AgAuC2N2S2 (Pmn21)

This crystal was derived from AgCNS (Pnnm) by replacing 50% of the Ag by Au in an ordered pattern.

Structure relaxed by PBEsol in our DFT code. Relaxed separately: the hybrid HSE06 (our DFT code) and the hybrid HISS (our DFT code).

Computing times, on virtual CPUs of a shared AMD EPYC server
Method | k-points | One run
PBEsol (our DFT code) | 4×2×6 | 44 s on 1 CPU
HISS (our DFT code) | 3×2×5 | 2.2 min on 2 CPUs
HSE06 (our DFT code) | 3×2×5 | 1.7 min on 2 CPUs
HSE06 (Quantum ESPRESSO) | 2×1×4 | not given
One run is the wall time to compute the 16-atom cell from scratch, at fixed geometry with those k-points, plus any analysis of its bands, orbitals and charges, which differs between methods. Semilocal runs correct the energies, forces and stresses of HISS (our DFT code) and HSE06 (our DFT code) for a coarse k-mesh, and a single run's time leaves them out.

A machine-learned potential finds that this structure, once disturbed, distorts and gains at least 67 meV per atom. The formation energy's elemental references include diamond-cubic C and the S8 molecule. HISS is a doubly range-separated hybrid on PBE, with exact exchange only at middle range. The HSE06 k-mesh is coarse, which can put its gap about 0.05 eV off.

The crystal is orthorhombic (Pmn21). Its primitive cell in POSCAR format:
AgAuC2N2S2
1.0
7.0638 0 0
0 11.2937 0
0 0 3.9867
C N S Au Ag
4 4 4 2 2
Direct
0.3332 0.8823 0
0.6559 0.1209 0
0.8441 0.6209 0.5
0.1668 0.3823 0.5
0.2547 0.9737 0
0.7303 0.028 0
0.7697 0.528 0.5
0.2453 0.4737 0.5
0.4428 0.7522 0
0.5502 0.2515 0
0.9498 0.7515 0.5
0.0572 0.2522 0.5
0.1724 0.1469 0
0.3276 0.6469 0.5
0.7928 0.8444 0
0.7072 0.3444 0.5

Property | PBEsol | HSE06 | HISS
Band gap (eV) | 1.41 | 2.54 | 3.03
Formation energy (eV/atom) | 0.365 | 0.316 | n/a
Volume per atom (Å³) | 19.88 | 22.20 | 21.61
Harmonic-mean electron mass (m_e) | 0.837 | 0.723 | 0.689

In PBEsol the gap is direct; the valence edge is mainly S p and Au d. LDA in the program VASP has no result, as its relaxation didn't settle in 14 steps. r2SCAN in our DFT code has no result, as its relaxation didn't settle in 14 steps.

At 0 K, PBEsol finds it unstable, with imaginary vibration at the zone centre (down to 80i cm⁻¹). In PBEsol it is unstable against its elements.